Relaxed structures: Sn3Si5

One point defect at a time was put into Sn3Si5: Si vacancy (site 4 of 5); Sn vacancy (next to 4 Sn); Sn vacancy (next to 1 Si and 3 Sn). The perfect cell has 32 atoms. Its lattice was held, and the atoms relaxed.

A neutral Si vacancy (site 4 of 5) in Sn3Si5 (P3m1), 32-atom cell, relaxed in r2SCAN (VASP):
{"group": "P3m1", "cell": {"a": 8.192, "c": 13.801}, "sites": [["Si", "1a", 0, 0, 0.0112], ["Si", "1a", 0, 0, 0.1821], ["Si", "1c", "2/3", "1/3", 0.7881], ["Si", "1c", "2/3", "1/3", 0.9621], ["Si", "3d", 0.0003, 0.5002, 0.0152], ["Si", "3d", 0.0031, 0.5015, 0.1876], ["Si", "3d", 0.0038, 0.5019, 0.7382], ["Si", "3d", 0.167, 0.334, 0.9605], ["Si", "3d", 0.1707, 0.3414, 0.7876], ["Sn", "1a", 0, 0, 0.7058], ["Sn", "1c", "2/3", "1/3", 0.2546], ["Sn", "1c", "2/3", "1/3", 0.4588], ["Sn", "3d", 0.0196, 0.5098, 0.5486], ["Sn", "3d", 0.1268, 0.2537, 0.4656], ["Sn", "3d", 0.1649, 0.3298, 0.2594]]}

A neutral Si vacancy (site 4 of 5) in Sn3Si5 (P3m1), 32-atom cell, relaxed in PBEsol (VASP):
{"group": "P3m1", "cell": {"a": 8.152, "c": 13.764}, "sites": [["Si", "1a", 0, 0, 0.0109], ["Si", "1a", 0, 0, 0.182], ["Si", "1c", "2/3", "1/3", 0.787], ["Si", "1c", "2/3", "1/3", 0.9615], ["Si", "3d", 0.0002, 0.5001, 0.0141], ["Si", "3d", 0.0033, 0.5016, 0.1868], ["Si", "3d", 0.0044, 0.5022, 0.7393], ["Si", "3d", 0.1668, 0.3336, 0.9602], ["Si", "3d", 0.169, 0.3379, 0.7871], ["Sn", "1a", 0, 0, 0.6996], ["Sn", "1c", "2/3", "1/3", 0.256], ["Sn", "1c", "2/3", "1/3", 0.4607], ["Sn", "3d", 0.0268, 0.5134, 0.5497], ["Sn", "3d", 0.1251, 0.2503, 0.4665], ["Sn", "3d", 0.1651, 0.3302, 0.2608]]}

A neutral Sn vacancy (next to 4 Sn) in Sn3Si5 (P3m1), 32-atom cell, relaxed in r2SCAN (VASP):
{"group": "P3m1", "cell": {"a": 8.192, "c": 13.801}, "sites": [["Si", "1a", 0, 0, 0.7986], ["Si", "1a", 0, 0, 0.9695], ["Si", "1b", "1/3", "2/3", 0.0206], ["Si", "1b", "1/3", "2/3", 0.1931], ["Si", "1b", "1/3", "2/3", 0.7429], ["Si", "3d", 0.315, 0.1575, 0.1928], ["Si", "3d", 0.3298, 0.1649, 0.7409], ["Si", "3d", 0.3325, 0.1663, 0.0215], ["Si", "3d", 0.5001, 0.0002, 0.9669], ["Si", "3d", 0.5006, 0.0013, 0.7928], ["Sn", "1a", 0, 0, 0.2938], ["Sn", "1b", "1/3", "2/3", 0.5539], ["Sn", "3d", 0.2571, 0.1285, 0.5517], ["Sn", "3d", 0.5032, 0.0064, 0.2584], ["Sn", "3d", 0.51, 0.0201, 0.4639]]}

A neutral Sn vacancy (next to 4 Sn) in Sn3Si5 (P3m1), 32-atom cell, relaxed in PBEsol (VASP):
{"group": "P3m1", "cell": {"a": 8.152, "c": 13.764}, "sites": [["Si", "1a", 0, 0, 0.7978], ["Si", "1a", 0, 0, 0.9689], ["Si", "1b", "1/3", "2/3", 0.0208], ["Si", "1b", "1/3", "2/3", 0.1938], ["Si", "1b", "1/3", "2/3", 0.7423], ["Si", "3d", 0.0001, 0.5001, 0.9671], ["Si", "3d", 0.31, 0.155, 0.1927], ["Si", "3d", 0.3302, 0.1651, 0.7409], ["Si", "3d", 0.3321, 0.1661, 0.0209], ["Si", "3d", 0.5006, 0.0012, 0.7925], ["Sn", "1a", 0, 0, 0.3004], ["Sn", "1b", "1/3", "2/3", 0.5521], ["Sn", "3d", 0.2532, 0.1266, 0.552], ["Sn", "3d", 0.5043, 0.0085, 0.258], ["Sn", "3d", 0.5143, 0.0287, 0.4635]]}

A neutral Sn vacancy (next to 1 Si and 3 Sn) in Sn3Si5 (P3m1), 32-atom cell, relaxed in r2SCAN (VASP):
{"group": "P3m1", "cell": {"a": 8.192, "c": 13.801}, "sites": [["Si", "1a", 0, 0, 0.018], ["Si", "1a", 0, 0, 0.1886], ["Si", "1a", 0, 0, 0.7287], ["Si", "1c", "2/3", "1/3", 0.7934], ["Si", "1c", "2/3", "1/3", 0.9676], ["Si", "3d", 0.0007, 0.5004, 0.0204], ["Si", "3d", 0.0018, 0.5009, 0.7436], ["Si", "3d", 0.0041, 0.5021, 0.1931], ["Si", "3d", 0.1634, 0.3268, 0.7921], ["Si", "3d", 0.1664, 0.3329, 0.9659], ["Sn", "1c", "2/3", "1/3", 0.2585], ["Sn", "1c", "2/3", "1/3", 0.4625], ["Sn", "3d", 0.0172, 0.5086, 0.5542], ["Sn", "3d", 0.1272, 0.2545, 0.472], ["Sn", "3d", 0.1648, 0.3296, 0.2659]]}

A neutral Sn vacancy (next to 1 Si and 3 Sn) in Sn3Si5 (P3m1), 32-atom cell, relaxed in PBEsol (VASP):
{"group": "P3m1", "cell": {"a": 8.152, "c": 13.764}, "sites": [["Si", "1a", 0, 0, 0.7924], ["Si", "1a", 0, 0, 0.9671], ["Si", "1b", "1/3", "2/3", 0.0175], ["Si", "1b", "1/3", "2/3", 0.1885], ["Si", "1b", "1/3", "2/3", 0.7212], ["Si", "3d", 0.0009, 0.5004, 0.9653], ["Si", "3d", 0.0096, 0.5048, 0.7912], ["Si", "3d", 0.3342, 0.1671, 0.0193], ["Si", "3d", 0.3363, 0.1682, 0.7449], ["Si", "3d", 0.3381, 0.1691, 0.1922], ["Sn", "1a", 0, 0, 0.2596], ["Sn", "1a", 0, 0, 0.4641], ["Sn", "3d", 0.0035, 0.5017, 0.2676], ["Sn", "3d", 0.0829, 0.5414, 0.4734], ["Sn", "3d", 0.3569, 0.1785, 0.5555]]}
